Relaxed structures: Cd3Zn3Se2Te4

In Cd3Zn3Se2Te4, one Zn atom in 9 (site 2 of 3) was replaced by Mn or In. All runs used one cell of 36 atoms, in which the atoms and the lattice relaxed.

Mn substituting for Zn (site 2 of 3) in Cd3Zn3Se2Te4 (P3m1), 1 in 9, spin-polarized, relaxed in r2SCAN:
{"group": "P31m", "cell": {"a": 7.575, "c": 21.708}, "sites": [["Cd", "1a", 0, 0, 0.6634], ["Cd", "2b", "1/3", "2/3", 0.6649], ["Cd", "3c", 0, 0.6641, 0.5025], ["Cd", "3c", 0, 0.6678, 0.8481], ["Mn", "1a", 0, 0, 0.3265], ["Se", "3c", 0, 0.6656, 0.6241], ["Se", "3c", 0, 0.6671, 0.9701], ["Te", "1a", 0, 0, 0.1237], ["Te", "1a", 0, 0, 0.4511], ["Te", "1a", 0, 0, 0.7938], ["Te", "2b", "1/3", "2/3", 0.1224], ["Te", "2b", "1/3", "2/3", 0.448], ["Te", "2b", "1/3", "2/3", 0.795], ["Te", "3c", 0, 0.6592, 0.2849], ["Zn", "1a", 0, 0, 0.0012], ["Zn", "2b", "1/3", "2/3", 0.0002], ["Zn", "2b", "1/3", "2/3", 0.326], ["Zn", "3c", 0, 0.665, 0.1627]]}

Mn substituting for Zn (site 2 of 3) in Cd3Zn3Se2Te4 (P3m1), 1 in 9, spin-polarized, relaxed in PBEsol:
{"group": "P31m", "cell": {"a": 7.503, "c": 21.49}, "sites": [["Cd", "1a", 0, 0, 0.664], ["Cd", "2b", "1/3", "2/3", 0.6645], ["Cd", "3c", 0, 0.6662, 0.5023], ["Cd", "3c", 0, 0.6672, 0.8482], ["Mn", "1a", 0, 0, 0.3255], ["Se", "3c", 0, 0.6663, 0.624], ["Se", "3c", 0, 0.6669, 0.9703], ["Te", "1a", 0, 0, 0.1238], ["Te", "1a", 0, 0, 0.4485], ["Te", "1a", 0, 0, 0.7942], ["Te", "2b", "1/3", "2/3", 0.1227], ["Te", "2b", "1/3", "2/3", 0.4483], ["Te", "2b", "1/3", "2/3", 0.7947], ["Te", "3c", 0, 0.662, 0.2856], ["Zn", "1a", 0, 0, 0.0008], ["Zn", "2b", "1/3", "2/3", 0.3262], ["Zn", "2b", "1/3", "2/3", 0], ["Zn", "3c", 0, 0.6653, 0.1631]]}

Mn substituting for Zn (site 2 of 3) in Cd3Zn3Se2Te4 (P3m1), 1 in 9, spin-polarized, relaxed in HSE06:
{"group": "P31m", "cell": {"a": 7.608, "c": 21.744}, "sites": [["Cd", "1a", 0, 0, 0.6633], ["Cd", "2b", "1/3", "2/3", 0.6648], ["Cd", "3c", 0, 0.6639, 0.5029], ["Cd", "3c", 0, 0.6677, 0.8471], ["Mn", "1a", 0, 0, 0.3271], ["Se", "3c", 0, 0.6656, 0.6246], ["Se", "3c", 0, 0.6672, 0.9692], ["Te", "1a", 0, 0, 0.1235], ["Te", "1a", 0, 0, 0.4528], ["Te", "1a", 0, 0, 0.7938], ["Te", "2b", "1/3", "2/3", 0.1221], ["Te", "2b", "1/3", "2/3", 0.4492], ["Te", "2b", "1/3", "2/3", 0.7949], ["Te", "3c", 0, 0.6582, 0.2852], ["Zn", "1a", 0, 0, 0.0006], ["Zn", "2b", "1/3", "2/3", 0.3266], ["Zn", "2b", "1/3", "2/3", 0.9995], ["Zn", "3c", 0, 0.6649, 0.1626]]}

In substituting for Zn (site 2 of 3) in Cd3Zn3Se2Te4 (P3m1), 1 in 9, relaxed in r2SCAN:
{"group": "P31m", "cell": {"a": 7.624, "c": 21.735}, "sites": [["Cd", "1a", 0, 0, 0.6635], ["Cd", "2b", "1/3", "2/3", 0.6662], ["Cd", "3c", 0, 0.66, 0.5049], ["Cd", "3c", 0, 0.6688, 0.848], ["In", "1a", 0, 0, 0.3238], ["Se", "3c", 0, 0.6647, 0.6258], ["Se", "3c", 0, 0.6679, 0.9702], ["Te", "1a", 0, 0, 0.1245], ["Te", "1a", 0, 0, 0.4562], ["Te", "1a", 0, 0, 0.794], ["Te", "2b", "1/3", "2/3", 0.1207], ["Te", "2b", "1/3", "2/3", 0.4492], ["Te", "2b", "1/3", "2/3", 0.7962], ["Te", "3c", 0, 0.6395, 0.2828], ["Zn", "1a", 0, 0, 0.9998], ["Zn", "2b", "1/3", "2/3", 0.3283], ["Zn", "2b", "1/3", "2/3", 0.9974], ["Zn", "3c", 0, 0.6629, 0.1591]]}

In substituting for Zn (site 2 of 3) in Cd3Zn3Se2Te4 (P3m1), 1 in 9, relaxed in PBEsol:
{"group": "P31m", "cell": {"a": 7.557, "c": 21.533}, "sites": [["Cd", "1a", 0, 0, 0.6635], ["Cd", "2b", "1/3", "2/3", 0.6665], ["Cd", "3c", 0, 0.6599, 0.5052], ["Cd", "3c", 0, 0.669, 0.8481], ["In", "1a", 0, 0, 0.3241], ["Se", "3c", 0, 0.6645, 0.6262], ["Se", "3c", 0, 0.6678, 0.9704], ["Te", "1a", 0, 0, 0.1241], ["Te", "1a", 0, 0, 0.4567], ["Te", "1a", 0, 0, 0.794], ["Te", "2b", "1/3", "2/3", 0.1206], ["Te", "2b", "1/3", "2/3", 0.4496], ["Te", "2b", "1/3", "2/3", 0.7964], ["Te", "3c", 0, 0.6399, 0.2822], ["Zn", "1a", 0, 0, 0.9992], ["Zn", "2b", "1/3", "2/3", 0.3286], ["Zn", "2b", "1/3", "2/3", 0.9967], ["Zn", "3c", 0, 0.6633, 0.1585]]}
